Computed properties of Cs2InAs (Amm2)

Cs2InAs was derived from Cs2InP (Amm2) by replacing P by As.

Method
HSE06: hybrid DFT (VASP), gave the structure
r2SCAN: meta-GGA DFT (VASP), relaxed for itself
RPA@r2SCAN: random-phase approximation (VASP), at the HSE06 geometry

Computing times, on virtual CPUs of a shared Intel Xeon server
Method | k-points | One run
HSE06 (VASP) | 5×4×4 | 4.2 min on 12 CPUs
r2SCAN (VASP) | 7×6×6 | 3.8 min on 1 CPU
SCAN+rVV10 (VASP) | 7×6×6 | 3.7 min on 2 CPUs
PBE0-1/3 (VASP) | 4×3×3 | 2.4 min on 16 CPUs
RPA@r2SCAN (VASP) | n/a | 74 min on 16 CPUs
One run is the wall time to compute the 4-atom cell from scratch, at fixed geometry with those k-points, plus any analysis of its bands, orbitals and charges, which differs between methods. Semilocal runs correct the energies, forces and stresses of HSE06 (VASP) and PBE0-1/3 (VASP) for a coarse k-mesh, and a single run's time leaves them out. The RPA's time for a cell covers about twenty starts of its program, on the primitive cell and several k-meshes, which count as one run.

The RPA's numerical error is about 5 meV per atom in a crystal with a clear gap and 15 in one without, or at times three times that, so it doesn't resolve smaller differences.

Properties
Band gap (eV): HSE06 gives 0.68, r2SCAN gives 0.41
Formation energy (eV/atom): HSE06 gives −0.373, r2SCAN gives −0.473, RPA@r2SCAN gives −0.425
Volume per atom (Å³): HSE06 gives 44.69, r2SCAN gives 44.29
Harmonic-mean hole mass (m_e): r2SCAN gives 1.37

In HSE06 the gap is direct. PBE0-1/3 typically makes a semiconductor's gap 1.1 eV too wide. The hybrid PBE0-1/3 in the program VASP disagrees on the band gap, giving 1.68 eV. PBEsol+D3(BJ) in the program GPAW disagrees on the volume per atom, giving 39.22 Å³.

Stability
At 0 K, PBEsol in the program Quantum ESPRESSO finds no imaginary vibration at the zone centre, though the machine-learned potential PET-MAD-S 1.6 finds a vibration that is very soft or unstable.

Structure
The crystal is orthorhombic (Amm2). Its primitive cell in extended XYZ format, in Å:
4
Lattice="4.3473 0 0 0 2.9052 7.0778 0 -2.9052 7.0778" pbc="T T T"
As 2.174 0 5.984
In 0 0 4.362
Cs 0 0 0.009
Cs 2.174 0 9.866